Crystal record: VAl2O4F (P32)

The starting structure is that of BiB2O4F (P32), with Bi replaced by V, and B replaced by Al.

VASP relaxed the atoms and the lattice in PBE+U, with PBE PAW potentials (O, F, Al, V_pv), a 520 eV cutoff, Gaussian smearing of 0.05 eV, U = 3.25 eV on V d and 4×4×4 k-points along the computed cell's own vectors. r2SCAN was run once at that geometry, with no U, from the same starting spins. The spins are collinear and spin–orbit coupling is left out, so no moment has an orbital part. An atom's moment is the part within a sphere round it, so the atoms' moments needn't add up to the cell's. In a test, such moments on V to Ni lay typically 0.2 to 0.4 μB from measured ordered moments. In a test, a search of spin orders like the one below ended with antiparallel spins for three in four known antiferromagnets, and with parallel ones for seven in eight ferromagnets.

Computing times, on virtual CPUs of a shared Intel Xeon server
Method | k-points | Work | Runs | Total CPU time
PBE+U (VASP) | 4×4×4 | 1 cell of 24 atoms, relaxed | 9 | 7.5 h
r2SCAN (VASP) | 4×4×4 | 1 cell of 24 atoms, fixed geometry | 1 | 60 min
A total includes any relaxation, mostly from another method's geometry, and further runs for band edges, spin states, other properties or references, whose cells and meshes can differ.

A machine-learned potential finds that the relaxed structure, once disturbed, distorts and gains about 37 meV per atom or more. The atoms moved far, or the cell changed much in shape, as it relaxed. So its bonds may not be those of the starting structure. The PBE+U formation energy is against the pure elements, each relaxed by the same method but with no U on V. It includes the fitted corrections of Wang et al. (2021) that the Materials Project uses: −0.687 eV for each O, −0.462 eV for each F and −1.700 eV for each V. In a test on known compounds, such values lay typically 0.05 eV per atom from measured enthalpies, and over 0.18 in one case of ten. It doesn't show whether the crystal is stable against other compounds.

Net spin moment of the 24-atom cell: PBE+U gives 6.00 μB, r2SCAN gives 5.99 μB
Formation energy: PBE+U gives −2.941 eV/atom
Volume: PBE+U gives 12.03 Å³ per atom

In PBE+U the state given has parallel spins, and a gap at the computed k-points. Its spins started with sizes of 3 μB on V. The crystal was first relaxed from a start with parallel spins, and one other pattern of signs was then tried at that geometry. The first state is the one given. The other had antiparallel spins that don't cancel, with a net moment of 2.00 μB for this cell, and lay 2 meV per atom of V above it. So small a difference leaves the true order open. The relaxation kept the symmetry of the atoms and their starting spins. Any distortions of under 0.02 Å were then averaged out.

The crystal is trigonal, P32 (No. 145), with a = 7.207 Å, c = 6.417 Å. These and the sites are of the conventional cell, and the computed one has 24 atoms.

Element | Site | Position | Spin moment in PBE+U (μB) | Spin moment in r2SCAN (μB)
O | 3a | 0.2721, 0.2441, 0.1242 | −0.01 | −0.01
O | 3a | 0.0019, 0.5357, 0.8462 | −0.01 | −0.01
O | 3a | 0.7198, 0.4682, 0.1645 | 0.00 | 0.01
O | 3a | 0.0650, 0.1942, 0.5349 | −0.03 | −0.03
F | 3a | 0.1660, 0.5502, 0.2432 | 0.00 | 0.00
Al | 3a | 0.5005, 0.2143, 0.1014 | 0.00 | 0.00
Al | 3a | 0.2379, 0.3708, 0.3425 | 0.00 | 0.00
V | 3a | 0.7359, 0.0028, 0.4525 | 1.92 | 1.88